Relaxed structures: In2PAs

In In2PAs, a fraction x of the In atoms was replaced by Al. Every composition used one cell of 8 atoms with 4 of these sites, and the atoms and the lattice relaxed.

In2PAs (Pmn21), relaxed in PBEsol (VASP):
{"group": "Pmn2_1", "cell": {"a": 4.231, "b": 8.474, "c": 5.972}, "sites": [["As", "2a", 0, 0.8717, 0.2491], ["In", "2a", 0, 0.1316, 0.0082], ["In", "2a", 0, 0.619, 0.9922], ["P", "2a", 0, 0.379, 0.2505]]}

AlIn3P2As2 (Pm), relaxed in PBEsol (VASP):
{"group": "Pm", "cell": {"a": 5.859, "b": 4.148, "c": 8.331, "beta": 90.1}, "sites": [["Al", "1a", 0.9939, 0, 0.3815], ["As", "1a", 0.238, 0, 0.1406], ["As", "1b", 0.7397, 0.5, 0.8717], ["In", "1a", 0.0081, 0, 0.8682], ["In", "1b", 0.4924, 0.5, 0.61], ["In", "1b", 0.5088, 0.5, 0.1398], ["P", "1a", 0.2394, 0, 0.6084], ["P", "1b", 0.7797, 0.5, 0.3797]]}

AlInPAs (Pm), relaxed in PBEsol (VASP):
{"group": "Pm", "cell": {"a": 5.764, "b": 4.081, "c": 8.169, "beta": 90.0}, "sites": [["Al", "1b", 0.4921, 0.5, 0.6183], ["Al", "1b", 0.5082, 0.5, 0.1321], ["As", "1a", 0.2704, 0, 0.1289], ["As", "1b", 0.7279, 0.5, 0.8718], ["In", "1a", 0.0085, 0, 0.8686], ["In", "1a", 0.9918, 0, 0.381], ["P", "1a", 0.272, 0, 0.6206], ["P", "1b", 0.7291, 0.5, 0.3788]]}

Al3InP2As2 (Pm), relaxed in PBEsol (VASP):
{"group": "Pm", "cell": {"a": 5.67, "b": 4.013, "c": 8.02, "beta": 90.11}, "sites": [["Al", "1a", 0.9913, 0, 0.8682], ["Al", "1b", 0.4918, 0.5, 0.1248], ["Al", "1b", 0.5082, 0.5, 0.6263], ["As", "1a", 0.7397, 0, 0.1159], ["As", "1b", 0.2427, 0.5, 0.8712], ["In", "1a", 0.0083, 0, 0.3811], ["P", "1a", 0.7386, 0, 0.6338], ["P", "1b", 0.2793, 0.5, 0.3787]]}
